Relaxed structures: Au4Ag4GaSn15

A second Ga atom was put on Sn sites at different distances from the first, in Ga-doped AuAgSn4. All runs used one cell of 24 atoms, in which the atoms and the lattice relaxed.

Au4Ag4GaSn15 (P1), relaxed in PBEsol:
24
Lattice="-4.1901 4.7808 6.5461 9.3702 -0.0996 -0.2436 -0.0157 9.3421 -0.5289" pbc="T T T"
Ag 4.668 9.288 -0.635
Ag 4.67 4.62 -0.381
Ag 0.001 4.625 -0.217
Ag 0.01 0.058 0.027
Sn 7.111 9.26 0.962
Sn 2.37 9.316 1.089
Sn 7.121 4.545 1.229
Sn 4.838 7.014 1.164
Sn 0.151 7.074 1.268
Sn 4.856 2.35 1.44
Sn 2.366 4.581 1.354
Ga 0.164 2.384 1.553
Au 7.254 6.96 2.765
Au 2.581 7.005 2.883
Au 2.52 2.351 3.104
Au -2.002 2.401 3.218
Sn 5.008 11.624 4.215
Sn 0.318 11.674 4.329
Sn 2.767 9.416 4.417
Sn 5.006 6.961 4.537
Sn -1.942 9.466 4.536
Sn 0.319 7 4.619
Sn 2.768 4.724 4.685
Sn -1.923 4.779 4.804

Au4Ag4GaSn15 (P1), relaxed in r2SCAN:
24
Lattice="-4.1957 4.779 6.5607 9.431 -0.1034 -0.2106 -0.0223 9.4092 -0.5858" pbc="T T T"
Ag 4.705 9.35 -0.665
Ag 4.7 4.642 -0.394
Ag 0.007 4.642 -0.228
Ag 0.018 0.052 0.018
Sn 7.16 9.318 0.951
Sn 2.378 9.355 1.06
Sn 7.161 4.553 1.247
Sn 0.159 7.126 1.242
Sn 4.869 7.063 1.159
Sn 2.383 4.605 1.357
Sn 4.899 2.368 1.471
Ga 0.17 2.396 1.554
Au 7.298 6.998 2.762
Au 2.599 7.042 2.891
Au 2.514 2.356 3.101
Au -1.989 2.414 3.231
Sn 5.036 11.653 4.196
Sn 0.325 11.713 4.311
Sn 2.812 9.478 4.405
Sn -1.938 9.518 4.505
Sn 0.319 7.004 4.62
Sn 5.045 6.964 4.553
Sn 2.81 4.733 4.698
Sn -1.899 4.81 4.803

Au2Ag2GaSn7 (Cm), close pair, relaxed in PBEsol:
{"group": "Cm", "cell": {"a": 13.185, "b": 13.135, "c": 9.202, "beta": 133.37}, "sites": [["Ag", "2a", 0.0062, 0.5, 0.0065], ["Ag", "2a", 0.0223, 0, 0.0204], ["Ag", "4b", 0.2516, 0.2483, 0.0027], ["Au", "2a", 0.4697, 0, 0.4712], ["Au", "2a", 0.4943, 0.5, 0.4935], ["Au", "4b", 0.2508, 0.2473, 0.4995], ["Ga", "4b", 0.2491, 0.1246, 0.2514], ["Sn", "4b", 0.0028, 0.128, 0.7556], ["Sn", "4b", 0.0037, 0.1274, 0.2487], ["Sn", "4b", 0.2483, 0.3829, 0.7471], ["Sn", "4b", 0.2502, 0.1202, 0.75], ["Sn", "4b", 0.2506, 0.373, 0.2514], ["Sn", "4b", 0.4981, 0.1274, 0.2537], ["Sn", "4b", 0.4986, 0.1275, 0.7441]]}

Au2Ag2GaSn7 (Cm), close pair, relaxed in r2SCAN:
{"group": "Cm", "cell": {"a": 13.301, "b": 13.207, "c": 9.252, "beta": 133.24}, "sites": [["Ag", "2a", 0.0127, 0.5, 0.0076], ["Ag", "2a", 0.0322, 0, 0.025], ["Ag", "4b", 0.2512, 0.2478, 0.0036], ["Au", "2a", 0.4533, 0, 0.4474], ["Au", "2a", 0.4864, 0.5, 0.476], ["Au", "4b", 0.2542, 0.248, 0.5164], ["Ga", "4b", 0.2475, 0.1316, 0.2558], ["Sn", "4b", 0.0001, 0.3718, 0.2532], ["Sn", "4b", 0.0025, 0.1271, 0.7501], ["Sn", "4b", 0.0059, 0.129, 0.2462], ["Sn", "4b", 0.2475, 0.3866, 0.7503], ["Sn", "4b", 0.2495, 0.1161, 0.7526], ["Sn", "4b", 0.2505, 0.3691, 0.256], ["Sn", "4b", 0.4985, 0.1261, 0.7377]]}

Au2Ag2GaSn7 (P1), middle pair, relaxed in PBEsol:
24
Lattice="-4.1944 4.7948 6.6083 9.2937 -0.0978 -0.3045 -0.0095 9.2884 -0.4692" pbc="T T T"
Ag 4.64 4.592 -0.386
Ag 0.003 4.601 -0.214
Ag 0.062 0.061 -0.005
Sn 7.079 9.245 0.989
Sn 2.371 9.282 1.096
Sn 7.085 4.537 1.23
Sn 4.796 6.984 1.18
Sn 0.125 7.034 1.314
Sn 4.794 2.33 1.433
Sn 2.356 4.578 1.366
Ga 0.133 2.372 1.574
Au 2.538 6.985 2.919
Au 2.46 2.344 3.112
Au -2.105 6.958 3.114
Au -2.017 2.478 3.299
Sn 4.979 11.641 4.266
Sn 0.271 11.69 4.417
Sn 2.696 9.381 4.453
Sn 4.978 6.938 4.55
Sn -1.96 9.421 4.59
Sn 2.705 4.713 4.708
Sn 0.267 6.966 4.674
Ga -1.962 4.766 4.838
Ag 0.41 4.752 6.437

Au2Ag2GaSn7 (P1), far pair, relaxed in PBEsol:
24
Lattice="-4.2115 4.8055 6.6201 9.3059 -0.114 -0.3093 -0.0249 9.2759 -0.4561" pbc="T T T"
Ag -0.006 4.59 -0.208
Ag 0.019 0.069 0.02
Sn 7.056 9.209 0.986
Sn 7.071 4.533 1.211
Sn 4.757 6.946 1.198
Sn 2.358 9.267 1.154
Sn 0.119 7.017 1.337
Sn 4.793 2.317 1.403
Sn 2.345 4.566 1.378
Ga 0.138 2.367 1.577
Au 2.441 6.966 2.971
Au 2.49 2.35 3.132
Au -2.062 7.037 3.104
Au -2.012 2.42 3.268
Sn 4.953 11.602 4.274
Sn 0.285 11.645 4.444
Sn 4.942 6.955 4.525
Sn 2.654 9.34 4.486
Sn -1.953 9.395 4.627
Sn 2.664 4.739 4.718
Ga 0.291 7.02 4.66
Sn -1.916 4.821 4.859
Ag 0.41 9.318 6.218
Ag 0.435 4.796 6.445

Au2Ag2GaSn7 (P1), far pair, relaxed in r2SCAN:
24
Lattice="-4.1983 4.7313 6.5634 9.569 -0.1036 -0.1271 -0.026 9.1528 -0.4675" pbc="T T T"
Ag 0.02 4.504 -0.214
Ag 0.027 0.097 0.008
Sn 7.221 9.1 1.071
Sn 2.375 9.176 1.159
Sn 7.244 4.476 1.295
Sn 4.946 6.856 1.319
Sn 2.378 4.472 1.413
Sn 0.21 6.92 1.378
Ga 0.229 2.329 1.641
Sn 5.017 2.29 1.607
Au 2.613 11.461 2.78
Au -2.067 6.94 3.019
Au 2.54 6.874 3.022
Au -1.968 2.388 3.243
Sn 5.169 11.447 4.352
Sn 0.336 11.49 4.421
Sn 5.125 6.865 4.531
Ga 0.345 6.925 4.626
Sn -1.83 9.232 4.635
Sn 2.898 9.207 4.605
Sn 2.896 4.677 4.839
Sn -1.801 4.783 4.858
Ag 0.542 9.159 6.253
Ag 0.56 4.751 6.486

AuAgSn4 (P1), relaxed in PBEsol:
24
Lattice="-4.1499 4.7447 6.4378 9.4088 -0.0645 -0.1819 0.0129 9.455 -0.6371" pbc="T T T"
Ag 4.719 9.421 -0.726
Ag 0.008 4.726 -0.317
Sn 7.141 9.338 0.911
Sn 2.434 9.371 1.001
Sn 4.909 7.131 1.089
Sn 7.132 4.612 1.228
Sn 0.203 7.165 1.178
Sn 2.43 4.643 1.321
Sn 4.901 2.405 1.405
Sn 0.198 2.436 1.498
Au 2.643 11.794 2.492
Au 2.634 7.069 2.808
Au -2.068 7.099 2.902
Au 7.332 2.309 3.036
Sn 5.074 11.698 4.122
Sn 0.369 11.731 4.212
Sn 2.845 9.492 4.3
Sn 5.067 6.972 4.439
Sn -1.861 9.525 4.389
Sn 0.363 7.002 4.532
Sn 2.837 4.765 4.617
Sn -1.866 4.796 4.709
Ag 0.56 9.441 6.026
Ag 5.259 4.681 6.254

AuAgSn4 (P1), relaxed in r2SCAN:
24
Lattice="-4.1821 4.7937 6.5024 9.3699 -0.0906 -0.2372 -0.0099 9.628 -0.7139" pbc="T T T"
Ag 4.68 4.77 -0.475
Ag -0.004 4.815 -0.357
Ag 4.686 -0.044 -0.119
Ag 0 0.001 0.001
Sn 7.097 9.458 0.851
Sn 4.844 7.265 0.996
Sn 2.413 9.504 0.969
Sn 0.158 7.31 1.115
Sn 7.103 4.645 1.207
Sn 2.417 4.689 1.326
Sn 4.848 2.451 1.353
Sn 0.164 2.496 1.471
Au 2.583 11.978 2.419
Au 2.589 7.165 2.775
Au -2.097 7.209 2.895
Au -2.091 2.396 3.25
Sn 5.014 11.837 4.08
Sn 2.761 9.64 4.225
Sn 0.329 11.882 4.199
Sn -1.924 9.686 4.343
Sn 5.019 7.022 4.437
Sn 2.766 4.827 4.582
Sn 0.334 7.068 4.555
Sn -1.919 4.871 4.701
